Relaxed structures: RhSbS3

In a sheet of RhSbS3, one Rh atom in 8 was replaced by Ni, Sn or Ir. All runs used one cell of 40 atoms, in which the atoms and the in-plane lattice relaxed.

A sheet of RhSbS3, relaxed in r2SCAN:
40
Lattice="7.2943 6.3594 0 -7.2943 6.3594 0 0 0 19.1935" pbc="T T F"
S -2.735 3.876 6.539
S 0.912 3.876 6.539
S -2.735 10.236 6.539
S 0.912 10.236 6.539
S -4.559 6.78 6.747
S -0.912 6.78 6.747
S 2.735 6.78 6.747
S 6.383 6.78 6.747
Sb -0.912 2.662 7.784
Sb 2.735 2.662 7.784
Sb -0.912 9.021 7.784
Sb 2.735 9.021 7.784
Rh -6.383 5.874 8.109
Rh -2.735 5.874 8.109
Rh 0.912 5.874 8.109
Rh 4.559 5.874 8.109
S -4.559 5.164 9.486
S -0.912 5.164 9.486
S 2.735 5.164 9.486
S -0.912 11.523 9.486
S 0.912 1.249 9.707
S -2.735 7.608 9.707
S 0.912 7.608 9.707
S 4.559 7.608 9.707
Rh -4.559 6.898 11.084
Rh -0.912 6.898 11.084
Rh 2.735 6.898 11.084
Rh 6.383 6.898 11.084
Sb -2.735 3.75 11.409
Sb 0.912 3.75 11.409
Sb -2.735 10.11 11.409
Sb 0.912 10.11 11.409
S -6.383 5.992 12.447
S -2.735 5.992 12.447
S 0.912 5.992 12.447
S 4.559 5.992 12.447
S -0.912 2.536 12.654
S 2.735 2.536 12.654
S -0.912 8.895 12.654
S 2.735 8.895 12.654

A sheet of RhSbS3, relaxed in PBEsol:
40
Lattice="7.2762 6.2385 0 -7.2762 6.2385 0 0 0 19.1935" pbc="T T F"
S -2.729 3.802 6.58
S 0.91 3.802 6.58
S -2.729 10.041 6.58
S 0.91 10.041 6.58
S -4.548 6.583 6.777
S -0.91 6.583 6.777
S 2.729 6.583 6.777
S 6.367 6.583 6.777
Sb -0.91 2.584 7.835
Sb 2.729 2.584 7.835
Sb -0.91 8.823 7.835
Sb 2.729 8.823 7.835
Rh -6.367 5.727 8.115
Rh -2.729 5.727 8.115
Rh 0.91 5.727 8.115
Rh 4.548 5.727 8.115
S -4.548 5.058 9.492
S -0.91 5.058 9.492
S 2.729 5.058 9.492
S -0.91 11.296 9.492
S 0.91 1.232 9.701
S -2.729 7.471 9.701
S 0.91 7.471 9.701
S 4.548 7.471 9.701
Rh -4.548 6.801 11.078
Rh -0.91 6.801 11.078
Rh 2.729 6.801 11.078
Rh 6.367 6.801 11.078
Sb -2.729 3.706 11.359
Sb 0.91 3.706 11.359
Sb -2.729 9.945 11.359
Sb 0.91 9.945 11.359
S -6.367 5.946 12.416
S -2.729 5.946 12.416
S 0.91 5.946 12.416
S 4.548 5.946 12.416
S -0.91 2.488 12.613
S 2.729 2.488 12.613
S -0.91 8.726 12.613
S 2.729 8.726 12.613

A sheet of RhSbS3, relaxed in r2SCAN+rVV10:
40
Lattice="7.2707 6.3114 0 -7.2707 6.3114 0 0 0 19.1935" pbc="T T F"
S -2.727 3.844 6.54
S 0.909 3.844 6.54
S -2.727 10.155 6.54
S 0.909 10.155 6.54
S -4.544 6.717 6.742
S -0.909 6.717 6.742
S 2.727 6.717 6.742
S 6.362 6.717 6.742
Sb -0.909 2.636 7.793
Sb 2.727 2.636 7.793
Sb -0.909 8.947 7.793
Sb 2.727 8.947 7.793
Rh -6.362 5.82 8.109
Rh -2.727 5.82 8.109
Rh 0.909 5.82 8.109
Rh 4.544 5.82 8.109
S -4.544 5.115 9.49
S -0.909 5.115 9.49
S 2.727 5.115 9.49
S -0.909 11.426 9.49
S 0.909 1.249 9.703
S -2.727 7.56 9.703
S 0.909 7.56 9.703
S 4.544 7.56 9.703
Rh -4.544 6.855 11.085
Rh -0.909 6.855 11.085
Rh 2.727 6.855 11.085
Rh 6.362 6.855 11.085
Sb -2.727 3.728 11.4
Sb 0.909 3.728 11.4
Sb -2.727 10.04 11.4
Sb 0.909 10.04 11.4
S -6.362 5.958 12.451
S -2.727 5.958 12.451
S 0.909 5.958 12.451
S 4.544 5.958 12.451
S -0.909 2.52 12.653
S 2.727 2.52 12.653
S -0.909 8.831 12.653
S 2.727 8.831 12.653

Ni substituting for Rh in a sheet of RhSbS3, 1 in 8, spin-polarized, relaxed in r2SCAN:
40
Lattice="7.2795 6.3728 0 -7.2795 6.3728 0 0 0 19.1935" pbc="T T F"
S 0.91 3.851 6.54
S -2.731 3.908 6.584
S -2.729 10.28 6.584
S 0.91 10.252 6.59
S -0.932 6.829 6.734
S 2.752 6.829 6.734
S -4.542 6.809 6.759
S 6.362 6.809 6.759
Sb -0.901 2.684 7.799
Sb 2.72 2.684 7.799
Sb -0.908 9.003 7.812
Sb 2.728 9.003 7.812
Rh -6.37 5.899 8.108
Rh -2.733 5.897 8.118
Ni 0.91 5.928 8.057
Rh 4.553 5.897 8.118
S -4.56 5.175 9.481
S -0.93 5.165 9.51
S 2.75 5.165 9.51
S -0.9 11.548 9.481
S 0.91 1.249 9.728
S -2.732 7.621 9.735
S 4.551 7.621 9.735
S 0.91 7.671 9.767
Rh -4.557 6.895 11.095
Rh -0.912 6.908 11.103
Rh 2.732 6.908 11.103
Rh 6.377 6.895 11.095
Sb -2.724 3.763 11.335
Sb -2.735 10.136 11.335
Sb 0.91 3.773 11.352
Sb 0.91 10.111 11.379
S -2.726 5.97 12.439
S 4.546 5.97 12.439
S -6.37 5.997 12.452
S 0.91 5.981 12.452
S -0.917 2.544 12.596
S 2.737 2.544 12.596
S -0.899 8.902 12.623
S 2.719 8.902 12.623

Ni substituting for Rh in a sheet of RhSbS3, 1 in 8, spin-polarized, relaxed in PBEsol:
40
Lattice="7.2428 6.2697 0 -7.2428 6.2697 0 0 0 19.1935" pbc="T T F"
S -2.71 3.846 6.624
S 0.905 3.844 6.647
S -2.722 10.115 6.624
S 0.905 10.094 6.625
S -4.52 6.646 6.782
S 6.331 6.646 6.782
S -0.901 6.66 6.783
S 2.712 6.66 6.783
Sb -0.899 2.611 7.866
Sb 2.71 2.611 7.866
Sb -0.903 8.845 7.865
Sb 2.713 8.845 7.865
Rh -6.337 5.776 8.107
Rh -2.709 5.779 8.119
Ni 0.905 5.792 8.07
Rh 4.52 5.779 8.119
S -4.534 5.093 9.483
S -0.896 5.092 9.485
S 2.707 5.092 9.485
S -0.898 11.363 9.483
S 0.905 1.234 9.722
S -2.712 7.502 9.735
S 0.905 7.503 9.725
S 4.523 7.502 9.735
Rh -4.531 6.813 11.089
Rh -0.903 6.819 11.095
Rh 2.714 6.819 11.095
Rh 6.342 6.813 11.089
Sb -2.699 3.732 11.281
Sb 0.905 3.729 11.322
Sb 0.905 9.948 11.306
Sb -2.733 10.002 11.281
S -6.337 5.929 12.401
S -2.711 5.927 12.413
S 0.905 5.94 12.434
S 4.521 5.927 12.413
S -0.916 2.496 12.567
S 2.727 2.496 12.567
S -0.901 8.754 12.569
S 2.712 8.754 12.569

Ni substituting for Rh in a sheet of RhSbS3, 1 in 8, spin-polarized, relaxed in r2SCAN+rVV10:
40
Lattice="7.2538 6.3281 0 -7.2538 6.3281 0 0 0 19.1935" pbc="T T F"
S 0.907 3.826 6.547
S -2.721 3.877 6.585
S -2.719 10.205 6.585
S 0.907 10.179 6.591
S -0.926 6.77 6.731
S 2.74 6.77 6.731
S -4.526 6.751 6.756
S 6.339 6.751 6.756
Sb -0.898 2.659 7.81
Sb 2.712 2.659 7.81
Sb -0.905 8.935 7.82
Sb 2.718 8.935 7.82
Rh -6.347 5.849 8.107
Rh -2.722 5.847 8.116
Rh 4.536 5.847 8.116
Ni 0.907 5.876 8.056
S -4.543 5.129 9.485
S -0.922 5.12 9.511
S 2.736 5.12 9.511
S -0.897 11.457 9.485
S 0.907 1.249 9.724
S -2.721 7.576 9.73
S 4.535 7.576 9.73
S 0.907 7.624 9.759
Rh -4.54 6.855 11.096
Rh -0.908 6.867 11.101
Rh 2.722 6.867 11.101
Rh 6.353 6.855 11.096
Sb -2.715 3.741 11.328
Sb 0.907 3.75 11.347
Sb -2.726 10.069 11.328
Sb 0.907 10.048 11.37
S -2.716 5.938 12.443
S 4.529 5.938 12.443
S 0.907 5.949 12.457
S -6.347 5.964 12.457
S -0.915 2.526 12.597
S 2.729 2.526 12.597
S -0.896 8.843 12.621
S 2.71 8.843 12.621

Sn substituting for Rh in a sheet of RhSbS3, 1 in 8, relaxed in r2SCAN:
40
Lattice="7.3375 6.4303 0 -7.3375 6.4303 0 0 0 19.1935" pbc="T T F"
S 0.917 3.6 6.281
S -2.74 3.956 6.574
S -1.12 7.005 6.618
S 2.954 7.005 6.618
S -2.763 10.387 6.574
S 0.917 10.352 6.58
S -4.579 6.838 6.773
S 6.413 6.838 6.773
Sb -0.913 2.668 7.753
Sb 2.748 2.668 7.753
Sb -0.932 9.152 7.82
Sb 2.766 9.152 7.82
Sn 0.917 5.955 7.889
Rh -6.42 5.954 8.133
Rh -2.791 5.953 8.134
Rh 4.625 5.953 8.134
S -4.598 5.234 9.506
S -0.905 11.665 9.506
S -1.075 5.17 9.603
S 2.909 5.17 9.603
S 0.917 1.246 9.745
S -2.79 7.712 9.733
S 4.624 7.712 9.733
S 0.917 7.831 9.817
Rh -4.602 6.963 11.11
Rh -0.938 6.962 11.093
Rh 2.772 6.962 11.093
Rh 6.436 6.963 11.11
Sb -2.776 3.771 11.389
Sb 0.917 3.783 11.366
Sb -2.727 10.202 11.389
Sb 0.917 10.238 11.47
S -2.75 6.039 12.437
S 0.917 6.036 12.407
S 4.585 6.039 12.437
S -6.42 6.094 12.507
S -0.92 2.57 12.618
S 2.755 2.57 12.618
S -0.889 8.954 12.676
S 2.723 8.954 12.676

Sn substituting for Rh in a sheet of RhSbS3, 1 in 8, relaxed in PBEsol:
40
Lattice="7.3103 6.3158 0 -7.3103 6.3158 0 0 0 19.1935" pbc="T T F"
S 0.914 3.554 6.375
S -2.729 3.877 6.616
S -1.147 6.829 6.631
S 2.975 6.829 6.631
S -2.754 10.192 6.616
S 0.914 10.166 6.62
S -4.571 6.659 6.809
S 6.399 6.659 6.809
Sb -0.928 2.596 7.842
Sb 2.755 2.596 7.842
Sn 0.914 5.83 7.872
Sb -0.926 8.963 7.875
Sb 2.753 8.963 7.875
Rh -6.397 5.811 8.138
Rh -2.773 5.813 8.132
Rh 4.601 5.813 8.132
S -4.578 5.127 9.514
S -0.905 11.443 9.514
S -1.058 5.071 9.599
S 2.886 5.071 9.599
S 0.914 1.226 9.733
S -2.777 7.576 9.718
S 4.605 7.576 9.718
S 0.914 7.738 9.826
Rh -4.582 6.871 11.101
Rh -0.924 6.874 11.076
Rh 2.752 6.874 11.076
Rh 6.409 6.871 11.101
Sb -2.769 3.716 11.344
Sb 0.914 3.729 11.32
Sb -2.713 10.032 11.344
Sb 0.914 10.108 11.409
S -2.736 5.99 12.397
S 0.914 5.987 12.368
S 4.564 5.99 12.397
S -6.397 6.067 12.486
S -0.921 2.511 12.584
S 2.749 2.511 12.584
S -0.881 8.783 12.623
S 2.708 8.783 12.623

Sn substituting for Rh in a sheet of RhSbS3, 1 in 8, relaxed in r2SCAN+rVV10:
40
Lattice="7.3123 6.3782 0 -7.3123 6.3782 0 0 0 19.1935" pbc="T T F"
S 0.914 3.602 6.315
S -2.73 3.914 6.571
S -1.111 6.929 6.611
S 2.939 6.929 6.611
S -2.754 10.292 6.571
S 0.914 10.268 6.575
S -4.567 6.773 6.77
S 6.395 6.773 6.77
Sb -0.919 2.641 7.777
Sb 2.747 2.641 7.777
Sb -0.923 9.071 7.826
Sb 2.752 9.071 7.826
Sn 0.914 5.898 7.891
Rh -6.398 5.893 8.131
Rh -2.779 5.893 8.13
Rh 4.607 5.893 8.13
S -4.581 5.178 9.51
S -0.903 11.556 9.51
S -1.062 5.119 9.598
S 2.89 5.119 9.598
S 0.914 1.245 9.737
S -2.777 7.657 9.722
S 4.606 7.657 9.722
S 0.914 7.788 9.815
Rh -4.584 6.917 11.109
Rh -0.93 6.916 11.088
Rh 2.758 6.916 11.088
Rh 6.412 6.917 11.109
Sb -2.766 3.744 11.385
Sb 0.914 3.754 11.367
Sb -2.718 10.122 11.385
Sb 0.914 10.17 11.456
S -2.74 6.001 12.439
S 0.914 6.001 12.411
S 4.568 6.001 12.439
S -6.398 6.064 12.511
S -0.919 2.547 12.623
S 2.747 2.547 12.623
S -0.883 8.884 12.67
S 2.711 8.884 12.67

Ir substituting for Rh in a sheet of RhSbS3, 1 in 8, relaxed in r2SCAN:
40
Lattice="7.2981 6.3612 0 -7.2981 6.3612 0 0 0 19.1935" pbc="T T F"
S -2.738 3.868 6.534
S -2.735 10.229 6.534
S 0.912 10.239 6.538
S 0.912 3.916 6.566
S -4.566 6.787 6.74
S 6.391 6.787 6.74
S -0.9 6.77 6.754
S 2.724 6.77 6.754
Sb -0.919 2.657 7.788
Sb 2.744 2.657 7.788
Sb -0.912 9.03 7.786
Sb 2.737 9.03 7.786
Rh -6.386 5.876 8.106
Rh -2.74 5.874 8.104
Ir 0.912 5.866 8.106
Rh 4.564 5.874 8.104
S -4.562 5.164 9.479
S -0.913 5.169 9.479
S 2.738 5.169 9.479
S -0.911 11.525 9.479
S 0.912 1.246 9.707
S -2.739 7.607 9.699
S 0.912 7.609 9.704
S 4.563 7.607 9.699
Rh -4.561 6.898 11.082
Rh -0.911 6.9 11.078
Rh 2.736 6.9 11.078
Rh 6.385 6.898 11.082
Sb -2.745 3.744 11.419
Sb 0.912 3.749 11.401
Sb -2.728 10.105 11.419
Sb 0.912 10.129 11.433
S -2.736 5.994 12.442
S 0.912 5.992 12.435
S 4.56 5.994 12.442
S -6.386 6.008 12.461
S -0.909 2.536 12.651
S 2.734 2.536 12.651
S -0.909 8.898 12.669
S 2.734 8.898 12.669

Ir substituting for Rh in a sheet of RhSbS3, 1 in 8, relaxed in PBEsol:
40
Lattice="7.2816 6.241 0 -7.2816 6.241 0 0 0 19.1935" pbc="T T F"
S -2.73 3.797 6.575
S 0.91 3.825 6.593
S -2.731 10.038 6.575
S 0.91 10.044 6.579
S -4.555 6.588 6.774
S -0.904 6.578 6.78
S 2.724 6.578 6.78
S 6.375 6.588 6.774
Sb -0.915 2.58 7.836
Sb 2.736 2.58 7.836
Sb -0.913 8.833 7.834
Sb 2.733 8.833 7.834
Rh -6.371 5.728 8.115
Rh -2.734 5.727 8.111
Ir 0.91 5.724 8.114
Rh 4.554 5.727 8.111
S -4.551 5.056 9.487
S -0.914 5.065 9.489
S 2.734 5.065 9.489
S -0.91 11.297 9.487
S 0.91 1.228 9.702
S -2.734 7.471 9.693
S 0.91 7.476 9.701
S 4.555 7.471 9.693
Rh -4.551 6.802 11.077
Rh -0.91 6.808 11.074
Rh 2.73 6.808 11.074
Rh 6.371 6.802 11.077
Sb 0.91 3.705 11.349
Sb -2.739 3.7 11.369
Sb -2.722 9.941 11.369
Sb 0.91 9.968 11.383
S -2.729 5.95 12.412
S 0.91 5.947 12.403
S 4.549 5.95 12.412
S -6.371 5.964 12.433
S -0.906 2.488 12.609
S 2.727 2.488 12.609
S -0.906 8.73 12.627
S 2.727 8.73 12.627

Ir substituting for Rh in a sheet of RhSbS3, 1 in 8, relaxed in r2SCAN+rVV10:
40
Lattice="7.2747 6.3132 0 -7.2747 6.3132 0 0 0 19.1935" pbc="T T F"
S -2.729 3.836 6.535
S -2.727 10.149 6.535
S 0.909 10.158 6.539
S 0.909 3.879 6.564
S -4.552 6.723 6.736
S -0.898 6.708 6.75
S 2.717 6.708 6.75
S 6.37 6.723 6.736
Sb -0.916 2.631 7.796
Sb 2.734 2.631 7.796
Sb -0.91 8.956 7.795
Sb 2.729 8.956 7.795
Rh -6.365 5.822 8.107
Rh -2.731 5.82 8.104
Ir 0.909 5.813 8.107
Rh 4.55 5.82 8.104
S -4.547 5.115 9.483
S -0.911 5.121 9.483
S 2.729 5.121 9.483
S -0.909 11.428 9.483
S 0.909 1.246 9.703
S -2.731 7.559 9.695
S 0.909 7.561 9.7
S 4.549 7.559 9.695
Rh -4.546 6.855 11.083
Rh -0.909 6.858 11.079
Rh 2.727 6.858 11.079
Rh 6.365 6.855 11.083
Sb -2.736 3.722 11.411
Sb 0.909 3.728 11.392
Sb -2.72 10.035 11.411
Sb 0.909 10.059 11.425
S -2.727 5.961 12.447
S 0.909 5.959 12.439
S 4.546 5.961 12.447
S -6.365 5.974 12.466
S -0.906 2.52 12.65
S 2.725 2.52 12.65
S -0.906 8.834 12.668
S 2.725 8.834 12.668
